Crystal record: AgTlGeBr6 (P312)

This crystal was derived from AgTlGeF6 (P312) by replacing F by Br.

How was it computed?
Structure relaxed by r2SCAN in our DFT code. Relaxed separately: the hybrid HSE06 (our DFT code) and PBEsol (our DFT code).

Computing times, on virtual CPUs of a shared AMD EPYC server
Method | k-points | One run
r2SCAN (our DFT code) | 4×4×4 | 57 s on 1 CPU
r2SCAN (VASP) | 4×4×4 | not given
PBEsol (our DFT code) | 4×4×4 | 28 s on 1 CPU
r2SCAN+SOC (our DFT code) | 4×4×4 | 52 s on 2 CPUs
TASK (VASP) | 4×4×4 | not given
DD-RSH-CAM (VASP) | 2×2×2 | not given
HSE06 (our DFT code) | 4×4×4 | 1.9 min on 2 CPUs
One run is the wall time to compute the 9-atom cell from scratch, at fixed geometry with those k-points, plus any analysis of its bands, orbitals and charges, which differs between methods. One run of DD-RSH-CAM (VASP) leaves out the run for its permittivity.

Spin-orbit coupling is left out of the properties listed below, though the crystal holds Tl. The formation energy's elemental references include the Br2 molecule.

What does the calculation predict?
Band gap (eV): r2SCAN gives 0.66, HSE06 gives 1.65, PBEsol gives 0.24
Formation energy (eV/atom): r2SCAN gives −0.702, HSE06 gives −0.635, PBEsol gives −0.618
Volume per atom (Å³): r2SCAN gives 33.26, HSE06 gives 34.47, PBEsol gives 31.66
Bulk modulus (GPa): HSE06 gives 14, PBEsol gives 17

In r2SCAN the gap is nearly direct; the valence edge is mainly Br p and Ag d; the conduction edge is mainly Br p and Ge s. The hybrid DD-RSH-CAM in the program VASP disagrees on the band gap, giving 2.28 eV. Local-orbital BLYP in the program SIESTA disagrees on the volume per atom, giving 37.33 Å³.

What is known of its stability?
At 0 K, r2SCAN finds no imaginary vibration at the zone centre, though the machine-learned potential SevenNet-l3i5 finds a vibration that is very soft or unstable.

Where are the atoms?
data_AgTlGeBr6
_symmetry_space_group_name_H-M 'P312'
_symmetry_Int_Tables_number 149
_cell_length_a 7.04
_cell_length_b 7.04
_cell_length_c 6.973
_cell_angle_alpha 90
_cell_angle_beta 90
_cell_angle_gamma 120
loop_
_atom_site_label
_atom_site_fract_x
_atom_site_fract_y
_atom_site_fract_z
Br1 0.6537 0.0372 0.2903
Ge1 0.6667 0.3333 0.5
Ag1 0.3333 0.6667 0.5
Tl1 0 0 0